Relaxed structures: ZrSnO4

In ZrSnO4, every Sn atom was replaced by Si, Ge or Pb. Each began in the structure of ZrSnO4, and the atoms and the lattice relaxed within its symmetry.

ZrSnO4 (I-4m2), relaxed in LDA (Quantum ESPRESSO):
{"group": "I-4m2", "cell": {"a": 3.926, "c": 10.712}, "sites": [["O", "4e", 0, 0, 0.2006], ["O", "4f", 0, 0.5, 0.0544], ["Sn", "2c", 0, 0.5, 0.25], ["Zr", "2a", 0, 0, 0]]}

ZrSnO4 (I-4m2), relaxed in rSCAN (VASP):
{"group": "I-4m2", "cell": {"a": 3.968, "c": 10.724}, "sites": [["O", "4e", 0, 0, 0.2024], ["O", "4f", 0, 0.5, 0.054], ["Sn", "2c", 0, 0.5, 0.25], ["Zr", "2a", 0, 0, 0]]}

ZrSiO4 (I-4m2), relaxed in r2SCAN (our DFT code):
{"group": "I-4m2", "cell": {"a": 3.723, "c": 9.859}, "sites": [["O", "4e", 0, 0, 0.2222], ["O", "4f", 0, 0.5, 0.0743], ["Si", "2c", 0, 0.5, 0.25], ["Zr", "2a", 0, 0, 0]]}

ZrSiO4 (I-4m2), relaxed in rSCAN (VASP):
{"group": "I-4m2", "cell": {"a": 3.718, "c": 9.865}, "sites": [["O", "4e", 0, 0, 0.2221], ["O", "4f", 0, 0.5, 0.0745], ["Si", "2c", 0, 0.5, 0.25], ["Zr", "2a", 0, 0, 0]]}

ZrGeO4 (I-4m2), relaxed in r2SCAN (our DFT code):
{"group": "I-4m2", "cell": {"a": 3.822, "c": 10.186}, "sites": [["Ge", "2c", 0, 0.5, 0.25], ["O", "4e", 0, 0, 0.2143], ["O", "4f", 0, 0.5, 0.066], ["Zr", "2a", 0, 0, 0]]}

ZrGeO4 (I-4m2), relaxed in rSCAN (VASP):
{"group": "I-4m2", "cell": {"a": 3.818, "c": 10.201}, "sites": [["Ge", "2c", 0, 0.5, 0.25], ["O", "4e", 0, 0, 0.2139], ["O", "4f", 0, 0.5, 0.066], ["Zr", "2a", 0, 0, 0]]}

ZrPbO4 (I-4m2), relaxed in PBEsol (our DFT code):
{"group": "I-4m2", "cell": {"a": 4.011, "c": 11.354}, "sites": [["O", "4e", 0, 0, 0.1897], ["O", "4f", 0, 0.5, 0.0494], ["Pb", "2c", 0, 0.5, 0.25], ["Zr", "2a", 0, 0, 0]]}

ZrPbO4 (I-4m2), relaxed in LDA (Quantum ESPRESSO):
{"group": "I-4m2", "cell": {"a": 3.976, "c": 11.291}, "sites": [["O", "4e", 0, 0, 0.1895], ["O", "4f", 0, 0.5, 0.0498], ["Pb", "2c", 0, 0.5, 0.25], ["Zr", "2a", 0, 0, 0]]}

ZrPbO4 (I-4m2), relaxed in rSCAN (VASP):
{"group": "I-4m2", "cell": {"a": 4.026, "c": 11.287}, "sites": [["O", "4e", 0, 0, 0.1915], ["O", "4f", 0, 0.5, 0.049], ["Pb", "2c", 0, 0.5, 0.25], ["Zr", "2a", 0, 0, 0]]}

ZrGeO4 (I-4m2), held on the lattice of ZrSnO4, relaxed in r2SCAN (our DFT code):
{"group": "I-4m2", "cell": {"a": 3.969, "c": 10.718}, "sites": [["Ge", "2c", 0, 0.5, 0.25], ["O", "4e", 0, 0, 0.207], ["O", "4f", 0, 0.5, 0.0681], ["Zr", "2a", 0, 0, 0]]}

ZrGeO4 (I-4m2), held on the lattice of ZrSnO4, relaxed in PBEsol (our DFT code):
{"group": "I-4m2", "cell": {"a": 3.959, "c": 10.774}, "sites": [["Ge", "2c", 0, 0.5, 0.25], ["O", "4e", 0, 0, 0.2049], ["O", "4f", 0, 0.5, 0.0673], ["Zr", "2a", 0, 0, 0]]}

ZrGeO4 (I-4m2), held on the lattice of ZrSnO4, relaxed in rSCAN (VASP):
{"group": "I-4m2", "cell": {"a": 3.968, "c": 10.724}, "sites": [["Ge", "2c", 0, 0.5, 0.25], ["O", "4e", 0, 0, 0.2067], ["O", "4f", 0, 0.5, 0.068], ["Zr", "2a", 0, 0, 0]]}
